Relaxed structures: HfVRuNi

Superlattices of HfVRuNi and HfVFeNi were built with (100) interfaces. Each has n planes of Ru and then n of Fe, and n was varied. Each stands free: its atoms and lattice relaxed, so the two kinds of layer share one in-plane lattice. The two pure crystals are given unstrained, in the same structure.

HfVRuNi (P4mm), relaxed in r2SCAN (VASP):
{"group": "P4mm", "cell": {"a": 3.012, "c": 6.4}, "sites": [["Hf", "1a", 0, 0, 0.9962], ["Ni", "1b", 0.5, 0.5, 0.284], ["Ru", "1b", 0.5, 0.5, 0.7074], ["V", "1a", 0, 0, 0.4841]]}

Hf2V2FeRuNi2 (Pmm2), 1 + 1 superlattice, relaxed in PBEsol (VASP):
{"group": "Pmm2", "cell": {"a": 2.941, "b": 5.857, "c": 6.405}, "sites": [["Fe", "1d", 0.5, 0.5, 0.6935], ["Hf", "2g", 0, 0.2536, 0.9933], ["Ni", "1c", 0.5, 0, 0.2839], ["Ni", "1d", 0.5, 0.5, 0.2834], ["Ru", "1c", 0.5, 0, 0.7098], ["V", "2g", 0, 0.2566, 0.493]]}

Hf2V2FeRuNi2 (Pmm2), 2 + 2 superlattice, relaxed in r2SCAN (VASP):
{"group": "Pmm2", "cell": {"a": 2.952, "b": 11.8, "c": 6.438}, "sites": [["Fe", "2h", 0.5, 0.1218, 0.7024], ["Hf", "1a", 0, 0, 0.99], ["Hf", "1b", 0, 0.5, 0.9952], ["Hf", "2g", 0, 0.2461, 0.9916], ["Ni", "2h", 0.5, 0.1192, 0.2881], ["Ni", "2h", 0.5, 0.3607, 0.2828], ["Ru", "2h", 0.5, 0.3731, 0.7037], ["V", "1a", 0, 0, 0.5045], ["V", "1b", 0, 0.5, 0.4694], ["V", "2g", 0, 0.2422, 0.4951]]}

Hf2V2FeRuNi2 (Pmm2), 2 + 2 superlattice, relaxed in PBEsol (VASP):
{"group": "Pmm2", "cell": {"a": 2.935, "b": 11.721, "c": 6.403}, "sites": [["Fe", "2h", 0.5, 0.122, 0.6998], ["Hf", "1a", 0, 0, 0.9888], ["Hf", "1b", 0, 0.5, 0.9974], ["Hf", "2g", 0, 0.2462, 0.9921], ["Ni", "2h", 0.5, 0.1194, 0.2852], ["Ni", "2h", 0.5, 0.3622, 0.2832], ["Ru", "2h", 0.5, 0.3732, 0.7049], ["V", "1a", 0, 0, 0.5044], ["V", "1b", 0, 0.5, 0.4729], ["V", "2g", 0, 0.2418, 0.4962]]}

HfVFeNi (P4mm), relaxed in PBEsol (VASP):
{"group": "P4mm", "cell": {"a": 2.868, "c": 6.455}, "sites": [["Fe", "1b", 0.5, 0.5, 0.6977], ["Hf", "1a", 0, 0, 0.9875], ["Ni", "1b", 0.5, 0.5, 0.2854], ["V", "1a", 0, 0, 0.501]]}
